Crystal record: K2PdCdHgCl8 (Cm)

K2PdCdHgCl8 was modelled from Rb2PdHg2Cl8 (C2/m) by replacing Rb by K, then replacing 50% of the Hg by Cd in an ordered pattern.

How was it computed?
Structure relaxed by HSE06 in the program VASP. Also run on that structure: G0W0@r2SCAN (VASP). Relaxed separately: r2SCAN (VASP).

Computing times, on virtual CPUs of a shared Intel Xeon server
Method | k-points | One run
HSE06 (VASP) | 3×3×2 | 8.7 min on 16 CPUs
r2SCAN (VASP) | 4×4×3 | 4.9 min on 2 CPUs
mBJ (VASP) | 4×4×3 | 5.5 min on 2 CPUs
revPBE0 (VASP) | 2×2×2 | 4.6 min on 8 CPUs
G0W0@r2SCAN (VASP) | 2×2×1 | 10 min on 16 CPUs
evGW0@r2SCAN (VASP) | 2×2×1 | 11 min on 16 CPUs
One run is the wall time to compute the 13-atom cell from scratch, at fixed geometry with those k-points, plus any analysis of its bands, orbitals and charges, which differs between methods. Semilocal runs correct the energies, forces and stresses of HSE06 (VASP) for a coarse k-mesh, and a single run's time leaves them out.

A machine-learned potential finds that this structure, once disturbed, distorts and gains at least 7 meV per atom. The G0W0@r2SCAN gap is rough, as its basis and k-mesh aren't fully converged. Spin-orbit coupling is left out of the properties listed below, though the crystal holds Hg. The HSE06 k-mesh is coarse, which can put its gap about 0.05 eV off.

Where are the atoms?
The crystal is monoclinic (Cm). Its primitive cell in POSCAR format:
K2PdCdHgCl8
1.0
1.6586 -3.418 5.4884
1.6586 3.418 5.4884
-9.6532 0 0.0445
Cl K Pd Cd Hg
8 2 1 1 1
Direct
0.084 0.084 0.6707
0.9099 0.9099 0.3048
0.3459 0.3459 0.4949
0.6573 0.6573 0.5119
0.8923 0.3633 0.1438
0.111 0.6377 0.8754
0.6377 0.111 0.8754
0.3633 0.8923 0.1438
0.3914 0.3914 0.171
0.6068 0.6068 0.8318
0.0001 0.0001 0.0072
0.1303 0.1303 0.383
0.87 0.87 0.5864

What does the calculation predict?
Band gap (eV): HSE06 gives 3.39, G0W0@r2SCAN gives 4.28, r2SCAN gives 1.90
Formation energy (eV/atom): HSE06 gives −1.239, r2SCAN gives −1.332
Volume per atom (Å³): HSE06 gives 27.90, r2SCAN gives 26.14

In HSE06 the gap is nearly direct. The self-consistent evGW0@r2SCAN in the program VASP gives a band gap of 4.65 eV.

What is known of its stability?
At 0 K, the machine-learned potential MACE-MPA-0 finds it unstable, with imaginary vibration at the zone centre (down to 33i cm⁻¹).